Relaxed structures: Bi2O2Se

One point defect at a time was put into Bi2O2Se: Se vacancy; Bi vacancy; Bi interstitial. The perfect cell has 25 atoms. Its lattice was held, and the atoms relaxed.

A neutral Bi interstitial in Bi2O2Se (I4/mmm), 25-atom cell, relaxed in PBEsol (VASP):
26
Lattice="1.937 -5.8111 6.0739 -1.937 5.8111 6.0739 -5.8111 -1.937 6.0739" pbc="T T T"
O 0.081 -1.893 2.945
O -1.937 0.002 3.051
Bi 0.007 -0.081 4.299
Se -2 -2.084 4.987
Se -5.762 -1.945 6.088
Se -1.949 1.911 6.149
Bi -1.517 -1.523 7.389
Bi 0.072 -4.02 7.892
Bi -3.809 -3.74 7.905
Bi -4.001 0.105 7.913
Bi -3.801 3.804 7.912
O -3.833 1.918 9.065
O -1.942 -3.905 9.231
O -5.803 -0.039 9.211
O -0.072 -2.092 9.32
O -3.89 -1.954 9.251
O -2.034 -0.046 9.296
Bi -1.848 1.821 10.37
Bi -1.963 -5.748 10.469
Bi -6.016 1.882 10.468
Bi -1.937 -1.953 10.575
Se -3.679 0.248 12.061
Se -3.881 -3.871 12.207
Bi -5.293 -1.406 13.62
O -3.901 -1.965 15.174
O -5.768 0.073 15.195
